Relaxed structures: YNbO4

Hydrostatic pressure was applied to YNbO4. The atoms and the lattice relaxed at each pressure.

YNbO4 (P-4m2), at 4 GPa, relaxed in PBE (Quantum ESPRESSO):
{"group": "P-4m2", "cell": {"a": 3.572, "c": 5.383}, "sites": [["Nb", "1c", 0.5, 0.5, 0.5], ["O", "2g", 0, 0.5, 0.3252], ["O", "2g", 0, 0.5, 0.7713], ["Y", "1a", 0, 0, 0]]}

YNbO4 (P-4m2), at 8 GPa, relaxed in PBE (Quantum ESPRESSO):
{"group": "P-4m2", "cell": {"a": 3.553, "c": 5.325}, "sites": [["Nb", "1c", 0.5, 0.5, 0.5], ["O", "2g", 0, 0.5, 0.3201], ["O", "2g", 0, 0.5, 0.7679], ["Y", "1a", 0, 0, 0]]}

YNbO4 (P-4m2), at 12 GPa, relaxed in PBE (Quantum ESPRESSO):
{"group": "P-4m2", "cell": {"a": 3.535, "c": 5.275}, "sites": [["Nb", "1c", 0.5, 0.5, 0.5], ["O", "2g", 0, 0.5, 0.3155], ["O", "2g", 0, 0.5, 0.7648], ["Y", "1a", 0, 0, 0]]}

YNbO4 (P-4m2), at 16 GPa, relaxed in PBE (Quantum ESPRESSO):
{"group": "P-4m2", "cell": {"a": 3.519, "c": 5.232}, "sites": [["Nb", "1c", 0.5, 0.5, 0.5], ["O", "2g", 0, 0.5, 0.3114], ["O", "2g", 0, 0.5, 0.7621], ["Y", "1a", 0, 0, 0]]}
